Relaxed structures: Ag5Al3

The outermost plane of Ag on both faces of a (100) film of Ag5Al3 was replaced by Cu, Pd or Au. The film has 16 atoms in its cell. They relaxed, at the in-plane lattice that an earlier step gave it.

A (100) film of Ag5Al3, about 9 Å thick ({103} on the underlying tetragonal axes), relaxed in PBEsol:
16
Lattice="9.4332 0 0 0 2.9583 0 0 0 21.9858" pbc="T T F"
Ag 9.048 1.479 6.709
Al 1.64 0 7.514
Ag 6.37 1.479 7.71
Ag 3.603 1.479 8.484
Al 8.338 0 8.817
Al 5.487 0 9.781
Ag 0.906 1.479 9.808
Ag 7.46 1.479 10.945
Ag 3.046 0 11.04
Ag 0.167 0 12.178
Al 5.02 1.479 12.205
Al 2.168 1.479 13.169
Ag 6.903 0 13.502
Ag 4.137 0 14.276
Al 8.866 1.479 14.472
Ag 1.459 0 15.277

A (100) film of Ag5Al3, about 9 Å thick ({103} on the underlying tetragonal axes), with Cu for the outermost Ag, relaxed in PBEsol:
16
Lattice="9.4332 0 0 0 2.9583 0 0 0 21.5676" pbc="T T F"
Cu 9.109 1.479 6.832
Al 1.593 0 7.289
Ag 6.448 1.479 7.514
Ag 3.615 1.479 8.228
Al 8.37 0 8.648
Al 5.484 0 9.559
Ag 0.941 1.479 9.619
Ag 3.069 0 10.809
Ag 7.437 1.479 10.758
Ag 0.132 0 11.949
Al 5.022 1.479 12.008
Al 2.136 1.479 12.92
Ag 6.891 0 13.34
Ag 4.058 0 14.054
Al 8.914 1.479 14.278
Cu 1.397 0 14.735

A (100) film of Ag5Al3, about 9 Å thick ({103} on the underlying tetragonal axes), with Pd for the outermost Ag, relaxed in PBEsol:
16
Lattice="9.4332 0 0 0 2.9583 0 0 0 21.5676" pbc="T T F"
Pd 9.089 1.479 6.793
Al 1.6 0 7.269
Ag 6.334 1.479 7.454
Ag 3.58 1.479 8.275
Al 8.311 0 8.614
Al 5.491 0 9.552
Ag 0.92 1.479 9.622
Ag 7.453 1.479 10.741
Ag 3.054 0 10.826
Ag 0.153 0 11.945
Al 5.015 1.479 12.015
Al 2.195 1.479 12.954
Ag 6.927 0 13.292
Ag 4.172 0 14.113
Al 8.906 1.479 14.299
Pd 1.418 0 14.774

A (100) film of Ag5Al3, about 9 Å thick ({103} on the underlying tetragonal axes), with Au for the outermost Ag, relaxed in PBEsol:
16
Lattice="9.4332 0 0 0 2.9583 0 0 0 21.5676" pbc="T T F"
Au 9.089 1.479 6.645
Al 1.67 0 7.247
Ag 6.339 1.479 7.449
Ag 3.6 1.479 8.258
Al 8.287 0 8.64
Al 5.496 0 9.552
Ag 0.906 1.479 9.594
Ag 3.059 0 10.806
Ag 7.447 1.479 10.762
Ag 0.167 0 11.973
Al 5.01 1.479 12.016
Al 2.219 1.479 12.928
Ag 6.906 0 13.31
Ag 4.167 0 14.118
Al 8.836 1.479 14.321
Au 1.417 0 14.922
